Computed properties of Ta6O13 (C2/m)

The starting structure is that of V6O13 (C2/m), with V replaced by Ta.

How was it computed?
We optimised the atoms and lattice with plane-wave PBE in VASP, keeping the symmetry. For comparison we relaxed it with the machine-learned potential SevenNet-0.

Computing times, on virtual CPUs of a shared server
Method | k-points | One run
PBE (VASP) | 8×8×3 | 2.8 min on 12 CPUs
rSCAN (VASP) | 8×8×3 | 6.8 min on 16 CPUs
SevenNet-0 | n/a | under 1 s on 1 CPU
One run is the wall time to compute the 19-atom cell from scratch, at fixed geometry with those k-points, plus any analysis of its bands, orbitals and charges, which differs between methods.

A machine-learned potential finds that this structure, once disturbed, distorts and gains at least 8 meV per atom. The density of states is a broadened average over interpolated bands, and can be 20% or more from the value at the Fermi level itself.

Where are the atoms?
The crystal is monoclinic (C2/m). Its primitive cell in POSCAR format:
Ta6O13
1.0
6.4704 0 0.0002
5.195 3.8573 0.0002
-1.7595 -0.5818 10.4679
O Ta
13 6
Direct
0.6245 0.6245 0.8066
0.3755 0.3755 0.1934
0.3165 0.3165 0.8074
0.6835 0.6835 0.1926
0.4272 0.4272 0.5796
0.5728 0.5728 0.4204
0.0992 0.0992 0.6201
0.9008 0.9008 0.3799
0.2361 0.2361 0.4077
0.7639 0.7639 0.5923
0.5 0.5 0
0.1712 0.1712 0.9993
0.8288 0.8288 0.0007
0.2738 0.2738 0.6355
0.7262 0.7262 0.3645
0.5947 0.5947 0.6271
0.4053 0.4053 0.3729
0.6533 0.6533 0.9943
0.3467 0.3467 0.0057

What does the calculation predict?
Property | PBE | SevenNet-0
Formation energy (eV/atom) | −2.664 | −2.695
Volume per atom (Å³) | 13.75 | 13.81
Density of states within 0.4 eV of E_F (states/eV per atom) | 0.28 | n/a

It has no band gap in PBE, and the states at the Fermi level are mainly Ta d.

What is known of its stability?
At 0 K, SevenNet-0 finds it unstable, with imaginary vibration at the zone centre (down to 38i cm⁻¹).